Relaxed structures: GeSiO4

Films of GeSiO4 with (100) faces were cut to different thicknesses. Each has the bulk's composition, and bare surfaces. Indices refer to the conventional cell of the ordered crystal (Pmn21). On the tetragonal axes of the simpler crystal in which Si and Ge aren't told apart, (100) is of the type {001}. The in-plane lattice was held at the bulk's, and all atoms relaxed.

The (100) surface of GeSiO4 (Pmn21), 8.3 Å film, relaxed in PBEsol (GPAW):
36
Lattice="8.6723 0 0 0 4.3127 0 0 0 19.9557" pbc="T T F"
O 4.457 3.071 6.194
O 6.525 1.114 6.306
O 1.914 1.269 6.363
O 0.113 3.145 6.475
Ge 3.182 4.304 6.63
Si 7.657 0.005 6.84
Ge 5.47 2.136 7.613
Si 1.043 2.175 7.704
O 4.131 0.852 7.892
O 2.307 3.392 7.912
O 8.479 0.908 7.986
O 6.772 3.478 7.988
O 6.337 1.258 9.218
O 1.874 1.362 9.22
O 4.574 2.984 9.184
O 0.222 3.039 9.258
Si 7.624 0.016 9.435
Ge 3.215 4.307 9.391
Si 1.049 2.173 10.521
Ge 5.457 2.151 10.565
O 8.45 0.882 10.698
O 2.335 3.415 10.737
O 6.798 3.518 10.736
O 4.098 0.827 10.772
O 6.365 1.236 12.044
O 1.901 1.322 11.968
O 0.193 3.065 11.969
O 4.541 3.008 12.064
Si 7.63 0.018 12.252
Ge 3.202 4.293 12.343
Si 1.015 2.161 13.116
Ge 5.49 2.147 13.326
O 8.559 0.988 13.481
O 2.147 3.27 13.649
O 6.759 3.425 13.592
O 4.215 0.915 13.762
